Monoclinic Ga4SiGe3P4 from first principles

This crystal was built from AlSiP (R3m) by replacing 75% of the Si by Ge in an ordered pattern, then replacing Al by Ga.

r2SCAN: meta-GGA DFT (our DFT code), gave the structure
HSE06: hybrid DFT (our DFT code), relaxed for itself
PBEsol: plane-wave DFT (our DFT code), relaxed for itself

Computing times, on virtual CPUs of a shared AMD EPYC server
Method | k-points | One run
r2SCAN (our DFT code) | 8×5×8 | 2.1 min on 2 CPUs
r2SCAN (VASP) | 8×5×8 | not given
PBEsol (our DFT code) | 8×5×8 | 2.5 min on 1 CPU
HSE06 (our DFT code) | 8×5×8 | 2 min on 12 CPUs
One run is the wall time to compute the 12-atom cell from scratch, at fixed geometry with those k-points, plus any analysis of its bands, orbitals and charges, which differs between methods.

The formation energy's elemental references include orthorhombic P.

The crystal is monoclinic (Cm). Its primitive cell in fractional coordinates:
a, b, c = 3.885, 6.728, 9.854 Å; α, β, γ = 96.53°, 101.37°, 90°
Ga 0.998 0.9996 0.996
Ga 0.5006 0.5 0.0011
Ga 0.8341 0.2786 0.6683
Ga 0.3344 0.7776 0.6688
Ge 0.6709 0.8873 0.3418
Ge 0.1702 0.3931 0.3405
Ge 0.1262 0.0418 0.2525
Si 0.6277 0.5427 0.2555
P 0.7932 0.9307 0.5864
P 0.2927 0.4312 0.5853
P 0.9571 0.3202 0.9141
P 0.457 0.818 0.914

Property | Method and value
Band gap (eV) | r2SCAN gives 1.02, HSE06 gives 1.38, PBEsol gives 0.65
Formation energy (eV/atom) | r2SCAN gives −0.303, HSE06 gives −0.297, PBEsol gives −0.230
Volume per atom (Å³) | r2SCAN gives 20.90, HSE06 gives 21.04, PBEsol gives 20.78
Bulk modulus (GPa) | PBEsol gives 80

In r2SCAN the gap is indirect; the valence edge is mainly Ge p and P p.

At 0 K, PBEsol finds no imaginary vibration at the zone centre.